Crystal record: CuAg3Al4O8 (R-3m)

CuAg3Al4O8 was modelled from CuAlO2 (R-3m) by replacing 75% of the Cu by Ag in an ordered pattern.

HSE06: hybrid DFT (our DFT code), gave the structure
r2SCAN: meta-GGA DFT (our DFT code), relaxed for itself
PBEsol+U: plane-wave DFT (VASP; U = 4 eV on Cu d), at the HSE06 geometry

Computing times, on virtual CPUs of a shared AMD EPYC server
Method | k-points | One run
HSE06 (our DFT code) | 6×6×6 | 64 s on 6 CPUs
HSE06 (VASP) | 3×3×3 | not given
r2SCAN (our DFT code) | 6×6×6 | 63 s on 1 CPU
PBEsol+U (VASP) | 6×6×6 | not given
r2SCAN+D4 (our DFT code) | 6×6×6 | 31 s on 1 CPU
DD-PBE0 (VASP) | 3×3×3 | not given
One run is the wall time to compute the 16-atom cell from scratch, at fixed geometry with those k-points, plus any analysis of its bands, orbitals and charges, which differs between methods. One run of DD-PBE0 (VASP) leaves out the run for its permittivity. Semilocal runs correct the energies, forces and stresses of HSE06 (VASP) for a coarse k-mesh, and a single run's time leaves them out.

The crystal is trigonal (R-3m). Its primitive cell in extended XYZ format, in Å:
16
Lattice="2.8791 4.9867 0 -2.8791 4.9867 0 -2.8791 -1.6622 5.9966" pbc="T T T"
O -2.879 4.97 2.076
O -1.454 2.502 2.076
O -1.425 7.488 2.076
O 0 4.987 1.938
O -2.879 3.324 4.058
O -1.454 0.823 3.92
O -1.425 5.81 3.92
O 0 3.341 3.92
Al -1.44 4.156 2.998
Al 0 1.662 2.998
Al -2.879 1.662 2.998
Al -1.44 -0.831 2.998
Ag 0 0 0
Ag -1.44 2.493 0
Ag 1.44 2.493 0
Cu 0 4.987 0

Al has 6 O at 1.89 to 1.97 Å.

At 0 K, PBEsol in our DFT code finds no imaginary vibration at the zone centre. Its HSE06 energy of mixing from CuAlO2 and AgAlO2 in the R-3m structure is +11 meV/atom.

Band gap (eV): HSE06 gives 2.84, r2SCAN gives 1.74, PBEsol+U gives 1.61
Formation energy (eV/atom): HSE06 gives −2.056, r2SCAN gives −2.198
Volume per atom (Å³): HSE06 gives 10.76, r2SCAN gives 10.73
Harmonic-mean electron mass (m_e): r2SCAN gives 0.564
Harmonic-mean hole mass (m_e): r2SCAN gives 0.97

In HSE06 the gap is direct in this ordered cell; the valence edge is mainly Cu d and Ag d.